V2Nb2O7 (C2/m)

V2Nb2O7 was derived from V2Ti2O7 (C2/m) by replacing Ti by Nb.

Structure relaxed by r2SCAN in the program VASP. Also run on that structure: the hybrid HSE06 (VASP). Relaxed separately: PBEsol (VASP) and the machine-learned potential PET-OMat-S.

Computing times, on virtual CPUs of a shared Intel Xeon server
Method | k-points | One run
r2SCAN (VASP) | 6×6×6 | not given
PBEsol (VASP) | 6×6×6 | not given
HSE06 (VASP) | 4×4×4 | not given
PET-OMat-S | n/a | under 1 s on 1 CPU
PBEsol+DMFT (w2dynamics) | 6×6×6 | 21 min on 8 CPUs
One run is the wall time to compute the 11-atom cell from scratch, at fixed geometry with those k-points, plus any analysis of its bands, orbitals and charges, which differs between methods. DMFT's k-points and times are for primitive cells, which can have fewer atoms, and one run covers its bands and all the iterations of its loop.

The density of states is a broadened average over interpolated bands, and can be 20% or more from the value at the Fermi level itself. The spins were started parallel, and another order may lie lower.

The crystal is monoclinic (C2/m). Its primitive cell in POSCAR format:
V2Nb2O7
1.0
3.2623 -4.4203 -0.0093
3.2623 4.4203 -0.0093
-0.8383 0 5.2121
O Nb V
7 2 2
Direct
0 0 0.5
0.4247 0.4247 0.731
0.5753 0.5753 0.269
0.0577 0.4152 0.2046
0.9423 0.5848 0.7954
0.5848 0.9423 0.7954
0.4152 0.0577 0.2046
0.2579 0.2579 0.3895
0.7421 0.7421 0.6105
0.6844 0.3156 0
0.3156 0.6844 0

At 0 K, PET-OMat-S finds no imaginary vibration in a supercell of 22 atoms.

Property | Method and value
Band gap (eV) | r2SCAN gives 0.05, HSE06 gives 1.04, PBEsol gives 0.00
Formation energy (eV/atom) | r2SCAN gives −2.641
Spin moment per atom (μB) | r2SCAN gives 0.55, HSE06 gives 0.55, PBEsol gives 0.40
Volume per atom (Å³) | r2SCAN gives 13.66, PET-OMat-S gives 14.66
Bulk modulus (GPa) | PET-OMat-S gives 93
Density of states within 0.4 eV of E_F (states/eV per atom) | PBEsol gives 0.55

The r2SCAN gap is so narrow that the bands may be crossed or inverted. Dynamical mean-field theory (PBEsol+DMFT in w2dynamics; U = 3.1 eV and J = 0.48 eV on Nb d; U = 5.8 eV and J = 0.64 eV on V d; a static U of 8 eV on O p) describes the paramagnet at 600 K. Such results depend on U and J, and a gap is typically 0.6 eV off. The paramagnet is an insulator, whose states are 89% Nb and V d just below the gap and 87% just above. It has a gap of about 2.1 eV and unscreened d moments of up to 2.9 μB.